Crystal record: BaLu2Se4 (Fd-3m)

This crystal was derived from BaLu2O4 (Fd-3m) by replacing O by Se.

Method
Structure relaxed by r2SCAN in our DFT code. Relaxed separately: the hybrid HSE06 (VASP), PBEsol (our DFT code) and the machine-learned potential MACE-MPA-0.

Computing times, on virtual CPUs of a shared AMD EPYC server
Method | k-points | One run
r2SCAN (our DFT code) | 4×4×4 | 49 s on 2 CPUs
PBEsol (our DFT code) | 4×4×4 | 47 s on 1 CPU
r2SCAN+D3(BJ)-ATM (our DFT code) | 4×4×4 | 50 s on 1 CPU
MS0 (VASP) | 4×4×4 | not given
RS-DDH (VASP) | 2×2×2 | not given
HSE06 (VASP) | 2×2×2 | not given
MACE-MPA-0 | n/a | under 1 s on 1 CPU
One run is the wall time to compute the 14-atom cell from scratch, at fixed geometry with those k-points, plus any analysis of its bands, orbitals and charges, which differs between methods. One run of RS-DDH (VASP) leaves out the run for its permittivity. Semilocal runs correct the energies, forces and stresses of HSE06 (VASP) for a coarse k-mesh, and a single run's time leaves them out.

The HSE06 k-mesh is coarse, which can put its gap about 0.05 eV off.

Structure
The crystal is cubic (Fd-3m). Its primitive cell in extended XYZ format, in Å:
14
Lattice="0 6.1115 6.1115 6.1115 0 6.1115 6.1115 6.1115 0" pbc="T T T"
Se 10.923 10.923 10.923
Se 4.356 4.356 4.356
Se 4.356 7.867 7.867
Se 10.923 7.411 7.411
Se 7.411 7.411 10.923
Se 7.867 7.867 4.356
Se 7.867 4.356 7.867
Se 7.411 10.923 7.411
Ba 9.167 9.167 9.167
Ba 6.112 6.112 6.112
Lu 1.528 1.528 1.528
Lu 1.528 4.584 4.584
Lu 4.584 4.584 1.528
Lu 4.584 1.528 4.584

Ba has 4 Se at 3.04 Å; Lu has 6 Se at 2.85 Å.

Properties
Property | r2SCAN | HSE06 | PBEsol | MACE-MPA-0
Band gap (eV) | 2.57 | 3.14 | 2.03 | n/a
Formation energy (eV/atom) | −2.082 | −2.061 | −1.773 | −1.806
Volume per atom (Å³) | 32.61 | 32.86 | 31.65 | 33.09
Mean static permittivity | 12.8 | n/a | 13.8 | n/a
Harmonic-mean electron mass (m_e) | 0.507 | n/a | 0.479 | n/a
Harmonic-mean hole mass (m_e) | 0.83 | n/a | 0.73 | n/a

In r2SCAN the gap is indirect; the valence edge is mainly Se p; the conduction edge is mainly Lu d.

Stability
At 0 K, r2SCAN finds no imaginary vibration at the zone centre, though PBEsol finds almost no stiffness against one strain.